Relaxed structures: CsLiCdTe2

In CsLiCdTe2, a fraction x of the Cs atoms was replaced by Rb. Every composition used one cell of 10 atoms with 2 of these sites, and the atoms and the lattice relaxed.

CsLiCdTe2 (I-4m2), relaxed in PBEsol (our DFT code):
{"group": "I-4m2", "cell": {"a": 4.588, "c": 15.47}, "sites": [["Cd", "2d", 0, 0.5, 0.75], ["Cs", "2a", 0, 0, 0], ["Li", "2c", 0, 0.5, 0.25], ["Te", "4e", 0, 0, 0.3582]]}

CsLiCdTe2 (I-4m2), relaxed in LDA (VASP):
{"group": "I-4m2", "cell": {"a": 4.524, "c": 15.211}, "sites": [["Cd", "2c", 0, 0.5, 0.25], ["Cs", "2a", 0, 0, 0], ["Li", "2d", 0, 0.5, 0.75], ["Te", "4e", 0, 0, 0.36]]}

CsLiCdTe2 (I-4m2), relaxed in PBEsol+D3 (SIESTA):
{"group": "I-4m2", "cell": {"a": 4.566, "c": 15.279}, "sites": [["Cd", "2d", 0, 0.5, 0.75], ["Cs", "2a", 0, 0, 0], ["Li", "2c", 0, 0.5, 0.25], ["Te", "4e", 0, 0, 0.3604]]}

CsRbLi2Cd2Te4 (C222), relaxed in r2SCAN (our DFT code):
{"group": "C222", "cell": {"a": 6.558, "b": 15.649, "c": 6.555}, "sites": [["Cd", "4k", 0.25, 0.25, 0.7492], ["Cs", "2c", 0, 0.5, 0.5], ["Li", "4k", 0.25, 0.25, 0.2503], ["Rb", "2a", 0, 0, 0], ["Te", "4g", 0, 0.3572, 0], ["Te", "4h", 0, 0.1424, 0.5]]}

CsRbLi2Cd2Te4 (C222), relaxed in LDA (VASP):
{"group": "C222", "cell": {"a": 6.364, "b": 15.046, "c": 6.361}, "sites": [["Cd", "4k", 0.25, 0.25, 0.7489], ["Cs", "2c", 0, 0.5, 0.5], ["Li", "4k", 0.25, 0.25, 0.2505], ["Rb", "2a", 0, 0, 0], ["Te", "4g", 0, 0.3618, 0], ["Te", "4h", 0, 0.1375, 0.5]]}

CsRbLi2Cd2Te4 (C222), relaxed in MS-PBEl (VASP):
{"group": "C222", "cell": {"a": 6.636, "b": 15.961, "c": 6.615}, "sites": [["Cd", "4k", 0.25, 0.25, 0.7489], ["Cs", "2c", 0, 0.5, 0.5], ["Li", "4k", 0.25, 0.25, 0.2501], ["Rb", "2a", 0, 0, 0], ["Te", "4g", 0, 0.3539, 0], ["Te", "4h", 0, 0.1455, 0.5]]}

CsRbLi2Cd2Te4 (C222), relaxed in PBEsol+D3 (SIESTA):
{"group": "C222", "cell": {"a": 6.425, "b": 15.12, "c": 6.42}, "sites": [["Cd", "4k", 0.25, 0.25, 0.7495], ["Cs", "2c", 0, 0.5, 0.5], ["Li", "4k", 0.25, 0.25, 0.2504], ["Rb", "2a", 0, 0, 0], ["Te", "4g", 0, 0.3622, 0], ["Te", "4h", 0, 0.1374, 0.5]]}

RbLiCdTe2 (I-4m2), relaxed in HSE06 (our DFT code):
{"group": "I-4m2", "cell": {"a": 4.607, "c": 15.499}, "sites": [["Cd", "2d", 0, 0.5, 0.75], ["Li", "2c", 0, 0.5, 0.25], ["Rb", "2a", 0, 0, 0], ["Te", "4e", 0, 0, 0.359]]}

RbLiCdTe2 (I-4m2), relaxed in PBEsol (our DFT code):
{"group": "I-4m2", "cell": {"a": 4.536, "c": 15.147}, "sites": [["Cd", "2d", 0, 0.5, 0.75], ["Li", "2c", 0, 0.5, 0.25], ["Rb", "2a", 0, 0, 0], ["Te", "4e", 0, 0, 0.3624]]}

RbLiCdTe2 (I-4m2), relaxed in LDA (VASP):
{"group": "I-4m2", "cell": {"a": 4.467, "c": 14.883}, "sites": [["Cd", "2c", 0, 0.5, 0.25], ["Li", "2d", 0, 0.5, 0.75], ["Rb", "2a", 0, 0, 0], ["Te", "4e", 0, 0, 0.3645]]}
